Relaxed structures: MgRuGa

In MgRuGa, every Mg atom was replaced by Al, Sc or Zn. Each began in the structure of MgRuGa, and the atoms and the lattice relaxed within its symmetry.

MgRuGa (Cmcm), relaxed in r2SCAN (our DFT code):
{"group": "Cmcm", "cell": {"a": 4.395, "b": 9.57, "c": 4.479}, "sites": [["Ga", "4c", 0, 0.3753, 0.75], ["Mg", "4c", 0, 0.0863, 0.75], ["Ru", "4c", 0, 0.2415, 0.25]]}

MgRuGa (Cmcm), relaxed in r2SCAN-L (VASP):
{"group": "Cmcm", "cell": {"a": 4.414, "b": 9.514, "c": 4.492}, "sites": [["Ga", "4c", 0, 0.3772, 0.75], ["Mg", "4c", 0, 0.0854, 0.75], ["Ru", "4c", 0, 0.2405, 0.25]]}

MgRuGa (Cmcm), relaxed in r2SCAN+SOC (our DFT code):
{"group": "Cmcm", "cell": {"a": 4.394, "b": 9.585, "c": 4.477}, "sites": [["Ga", "4c", 0, 0.3752, 0.75], ["Mg", "4c", 0, 0.0863, 0.75], ["Ru", "4c", 0, 0.2413, 0.25]]}

MgRuGa (Cmcm), relaxed in HSEsol (our DFT code):
{"group": "Cmcm", "cell": {"a": 4.375, "b": 9.413, "c": 4.448}, "sites": [["Ga", "4c", 0, 0.3743, 0.75], ["Mg", "4c", 0, 0.0865, 0.75], ["Ru", "4c", 0, 0.244, 0.25]]}

MgRuGa (Cmcm), relaxed in HSE06 (our DFT code):
{"group": "Cmcm", "cell": {"a": 4.408, "b": 9.528, "c": 4.48}, "sites": [["Ga", "4c", 0, 0.3731, 0.75], ["Mg", "4c", 0, 0.0868, 0.75], ["Ru", "4c", 0, 0.2431, 0.25]]}

MgRuGa (Cmcm), relaxed in WC (SIESTA):
{"group": "Cmcm", "cell": {"a": 4.395, "b": 9.633, "c": 4.47}, "sites": [["Ga", "4c", 0, 0.3789, 0.75], ["Mg", "4c", 0, 0.0871, 0.75], ["Ru", "4c", 0, 0.2416, 0.25]]}

AlRuGa (Cmcm), relaxed in PBEsol (our DFT code):
{"group": "Cmcm", "cell": {"a": 4.443, "b": 8.312, "c": 4.461}, "sites": [["Al", "4c", 0, 0.0905, 0.75], ["Ga", "4c", 0, 0.4141, 0.75], ["Ru", "4c", 0, 0.2458, 0.25]]}

AlRuGa (Cmcm), relaxed in r2SCAN+SOC (our DFT code):
{"group": "Cmcm", "cell": {"a": 4.452, "b": 8.327, "c": 4.47}, "sites": [["Al", "4c", 0, 0.0907, 0.75], ["Ga", "4c", 0, 0.4142, 0.75], ["Ru", "4c", 0, 0.2459, 0.25]]}

AlRuGa (Cmcm), relaxed in HSEsol (our DFT code):
{"group": "Cmcm", "cell": {"a": 4.41, "b": 8.284, "c": 4.422}, "sites": [["Al", "4c", 0, 0.092, 0.75], ["Ga", "4c", 0, 0.4136, 0.75], ["Ru", "4c", 0, 0.2468, 0.25]]}

AlRuGa (Cmcm), relaxed in HSE06 (our DFT code):
{"group": "Cmcm", "cell": {"a": 4.441, "b": 8.337, "c": 4.452}, "sites": [["Al", "4c", 0, 0.092, 0.75], ["Ga", "4c", 0, 0.4136, 0.75], ["Ru", "4c", 0, 0.2467, 0.25]]}

AlRuGa (Cmcm), relaxed in WC (SIESTA):
{"group": "Cmcm", "cell": {"a": 4.475, "b": 8.334, "c": 4.491}, "sites": [["Al", "4c", 0, 0.0898, 0.75], ["Ga", "4c", 0, 0.4144, 0.75], ["Ru", "4c", 0, 0.2455, 0.25]]}

ScRuGa (Cmcm), relaxed in PBEsol (our DFT code):
{"group": "Cmcm", "cell": {"a": 4.294, "b": 10.384, "c": 4.393}, "sites": [["Ga", "4c", 0, 0.387, 0.75], ["Ru", "4c", 0, 0.2429, 0.25], ["Sc", "4c", 0, 0.1021, 0.75]]}

ScRuGa (Cmcm), relaxed in r2SCAN+SOC (our DFT code):
{"group": "Cmcm", "cell": {"a": 4.325, "b": 10.465, "c": 4.436}, "sites": [["Ga", "4c", 0, 0.3847, 0.75], ["Ru", "4c", 0, 0.2424, 0.25], ["Sc", "4c", 0, 0.1027, 0.75]]}

ScRuGa (Cmcm), relaxed in HSEsol (our DFT code):
{"group": "Cmcm", "cell": {"a": 4.319, "b": 10.169, "c": 4.423}, "sites": [["Ga", "4c", 0, 0.3868, 0.75], ["Ru", "4c", 0, 0.2436, 0.25], ["Sc", "4c", 0, 0.1032, 0.75]]}

ScRuGa (Cmcm), relaxed in HSE06 (our DFT code):
{"group": "Cmcm", "cell": {"a": 4.351, "b": 10.324, "c": 4.458}, "sites": [["Ga", "4c", 0, 0.3853, 0.75], ["Ru", "4c", 0, 0.2434, 0.25], ["Sc", "4c", 0, 0.104, 0.75]]}

ScRuGa (Cmcm), relaxed in WC (SIESTA):
{"group": "Cmcm", "cell": {"a": 4.315, "b": 10.36, "c": 4.41}, "sites": [["Ga", "4c", 0, 0.3898, 0.75], ["Ru", "4c", 0, 0.2424, 0.25], ["Sc", "4c", 0, 0.1022, 0.75]]}

ZnRuGa (Cmcm), relaxed in PBEsol (our DFT code):
{"group": "Cmcm", "cell": {"a": 4.398, "b": 8.413, "c": 4.435}, "sites": [["Ga", "4c", 0, 0.4002, 0.75], ["Ru", "4c", 0, 0.2566, 0.25], ["Zn", "4c", 0, 0.0787, 0.75]]}

ZnRuGa (Cmcm), relaxed in r2SCAN-L (VASP):
{"group": "Cmcm", "cell": {"a": 4.447, "b": 8.459, "c": 4.495}, "sites": [["Ga", "4c", 0, 0.3988, 0.75], ["Ru", "4c", 0, 0.2566, 0.25], ["Zn", "4c", 0, 0.0779, 0.75]]}

ZnRuGa (Cmcm), relaxed in r2SCAN+SOC (our DFT code):
{"group": "Cmcm", "cell": {"a": 4.413, "b": 8.447, "c": 4.452}, "sites": [["Ga", "4c", 0, 0.3987, 0.75], ["Ru", "4c", 0, 0.2562, 0.25], ["Zn", "4c", 0, 0.0787, 0.75]]}

ZnRuGa (Cmcm), relaxed in HSEsol (our DFT code):
{"group": "Cmcm", "cell": {"a": 4.365, "b": 8.427, "c": 4.422}, "sites": [["Ga", "4c", 0, 0.3955, 0.75], ["Ru", "4c", 0, 0.2554, 0.25], ["Zn", "4c", 0, 0.0792, 0.75]]}

ZnRuGa (Cmcm), relaxed in HSE06 (our DFT code):
{"group": "Cmcm", "cell": {"a": 4.4, "b": 8.607, "c": 4.437}, "sites": [["Ga", "4c", 0, 0.3923, 0.75], ["Ru", "4c", 0, 0.2532, 0.25], ["Zn", "4c", 0, 0.0797, 0.75]]}

ZnRuGa (Cmcm), relaxed in WC (SIESTA):
{"group": "Cmcm", "cell": {"a": 4.415, "b": 8.415, "c": 4.451}, "sites": [["Ga", "4c", 0, 0.4007, 0.75], ["Ru", "4c", 0, 0.2548, 0.25], ["Zn", "4c", 0, 0.0773, 0.75]]}

AlRuGa (Cmcm), held on the lattice of MgRuGa, relaxed in r2SCAN (our DFT code):
{"group": "Cmcm", "cell": {"a": 4.395, "b": 9.572, "c": 4.479}, "sites": [["Al", "4c", 0, 0.0993, 0.75], ["Ga", "4c", 0, 0.3985, 0.75], ["Ru", "4c", 0, 0.2376, 0.25]]}

AlRuGa (Cmcm), held on the lattice of MgRuGa, relaxed in PBEsol (our DFT code):
{"group": "Cmcm", "cell": {"a": 4.376, "b": 9.534, "c": 4.454}, "sites": [["Al", "4c", 0, 0.099, 0.75], ["Ga", "4c", 0, 0.3987, 0.75], ["Ru", "4c", 0, 0.2372, 0.25]]}

AlRuGa (Cmcm), held on the lattice of MgRuGa, relaxed in r2SCAN+SOC (our DFT code):
{"group": "Cmcm", "cell": {"a": 4.394, "b": 9.586, "c": 4.477}, "sites": [["Al", "4c", 0, 0.0994, 0.75], ["Ga", "4c", 0, 0.3983, 0.75], ["Ru", "4c", 0, 0.2374, 0.25]]}

AlRuGa (Cmcm), held on the lattice of MgRuGa, relaxed in HSEsol (our DFT code):
{"group": "Cmcm", "cell": {"a": 4.375, "b": 9.412, "c": 4.449}, "sites": [["Al", "4c", 0, 0.1018, 0.75], ["Ga", "4c", 0, 0.3999, 0.75], ["Ru", "4c", 0, 0.2428, 0.25]]}

AlRuGa (Cmcm), held on the lattice of MgRuGa, relaxed in HSE06 (our DFT code):
{"group": "Cmcm", "cell": {"a": 4.408, "b": 9.527, "c": 4.48}, "sites": [["Al", "4c", 0, 0.1029, 0.75], ["Ga", "4c", 0, 0.3991, 0.75], ["Ru", "4c", 0, 0.2425, 0.25]]}

AlRuGa (Cmcm), held on the lattice of MgRuGa, relaxed in WC (SIESTA):
{"group": "Cmcm", "cell": {"a": 4.395, "b": 9.633, "c": 4.47}, "sites": [["Al", "4c", 0, 0.0982, 0.75], ["Ga", "4c", 0, 0.3982, 0.75], ["Ru", "4c", 0, 0.2355, 0.25]]}
